Relaxed structures: TaNbN2

In TaNbN2, every Nb atom was replaced by V or Cr. Each began in the structure of TaNbN2, and the atoms and the lattice relaxed within its symmetry.

TaCrN2 (P3m1), held on the lattice of TaNbN2, spin-polarized, relaxed in PBE (VASP):
{"group": "P3m1", "cell": {"a": 3.17, "c": 6.062}, "sites": [["Cr", "1a", 0, 0, 0.4936], ["N", "1a", 0, 0, 0.8522], ["N", "1c", "2/3", "1/3", 0.3862], ["Ta", "1c", "2/3", "1/3", 0.038]]}
